Relaxed structures: MnFeCo4Ni2

Biaxial strain was applied to MnFeCo4Ni2 in the (0001) plane. Positive strain is tensile. The atoms and the rest of the lattice relaxed, so that the only stress is the imposed one.

MnFeCo4Ni2 (P3m1), spin-polarized, relaxed in PBEsol:
{"group": "P3m1", "cell": {"a": 2.453, "c": 15.947}, "sites": [["Co", "1b", "1/3", "2/3", 0.1887], ["Co", "1b", "1/3", "2/3", 0.6836], ["Co", "1c", "2/3", "1/3", 0.0664], ["Co", "1c", "2/3", "1/3", 0.5598], ["Fe", "1b", "1/3", "2/3", 0.9362], ["Mn", "1b", "1/3", "2/3", 0.4406], ["Ni", "1c", "2/3", "1/3", 0.3153], ["Ni", "1c", "2/3", "1/3", 0.8093]]}

MnFeCo4Ni2 (P3m1), -2% biaxial strain in the (0001) plane, spin-polarized, relaxed in PBEsol:
{"group": "P3m1", "cell": {"a": 2.404, "c": 16.129}, "sites": [["Co", "1b", "1/3", "2/3", 0.1886], ["Co", "1b", "1/3", "2/3", 0.6838], ["Co", "1c", "2/3", "1/3", 0.066], ["Co", "1c", "2/3", "1/3", 0.5599], ["Fe", "1b", "1/3", "2/3", 0.9363], ["Mn", "1b", "1/3", "2/3", 0.4407], ["Ni", "1c", "2/3", "1/3", 0.3152], ["Ni", "1c", "2/3", "1/3", 0.8095]]}

MnFeCo4Ni2 (P3m1), -1% biaxial strain in the (0001) plane, spin-polarized, relaxed in PBEsol:
{"group": "P3m1", "cell": {"a": 2.429, "c": 16.036}, "sites": [["Co", "1b", "1/3", "2/3", 0.1887], ["Co", "1b", "1/3", "2/3", 0.6837], ["Co", "1c", "2/3", "1/3", 0.0662], ["Co", "1c", "2/3", "1/3", 0.5599], ["Fe", "1b", "1/3", "2/3", 0.9363], ["Mn", "1b", "1/3", "2/3", 0.4407], ["Ni", "1c", "2/3", "1/3", 0.3152], ["Ni", "1c", "2/3", "1/3", 0.8094]]}

MnFeCo4Ni2 (P3m1), +1% biaxial strain in the (0001) plane, spin-polarized, relaxed in PBEsol:
{"group": "P3m1", "cell": {"a": 2.478, "c": 15.861}, "sites": [["Co", "1b", "1/3", "2/3", 0.1889], ["Co", "1b", "1/3", "2/3", 0.6835], ["Co", "1c", "2/3", "1/3", 0.0666], ["Co", "1c", "2/3", "1/3", 0.5598], ["Fe", "1b", "1/3", "2/3", 0.9361], ["Mn", "1b", "1/3", "2/3", 0.4405], ["Ni", "1c", "2/3", "1/3", 0.3154], ["Ni", "1c", "2/3", "1/3", 0.8092]]}

MnFeCo4Ni2 (P3m1), +2% biaxial strain in the (0001) plane, spin-polarized, relaxed in PBEsol:
{"group": "P3m1", "cell": {"a": 2.502, "c": 15.772}, "sites": [["Co", "1b", "1/3", "2/3", 0.189], ["Co", "1b", "1/3", "2/3", 0.6835], ["Co", "1c", "2/3", "1/3", 0.0668], ["Co", "1c", "2/3", "1/3", 0.5598], ["Fe", "1b", "1/3", "2/3", 0.9361], ["Mn", "1b", "1/3", "2/3", 0.4403], ["Ni", "1c", "2/3", "1/3", 0.3154], ["Ni", "1c", "2/3", "1/3", 0.8092]]}

MnFeCo4Ni2 (P3m1), +2% biaxial strain in the (0001) plane, other dimensions held, spin-polarized, relaxed in PBEsol:
{"group": "P3m1", "cell": {"a": 2.502, "c": 15.948}, "sites": [["Co", "1b", "1/3", "2/3", 0.189], ["Co", "1b", "1/3", "2/3", 0.6832], ["Co", "1c", "2/3", "1/3", 0.0671], ["Co", "1c", "2/3", "1/3", 0.5597], ["Fe", "1b", "1/3", "2/3", 0.936], ["Mn", "1b", "1/3", "2/3", 0.4404], ["Ni", "1c", "2/3", "1/3", 0.3156], ["Ni", "1c", "2/3", "1/3", 0.809]]}
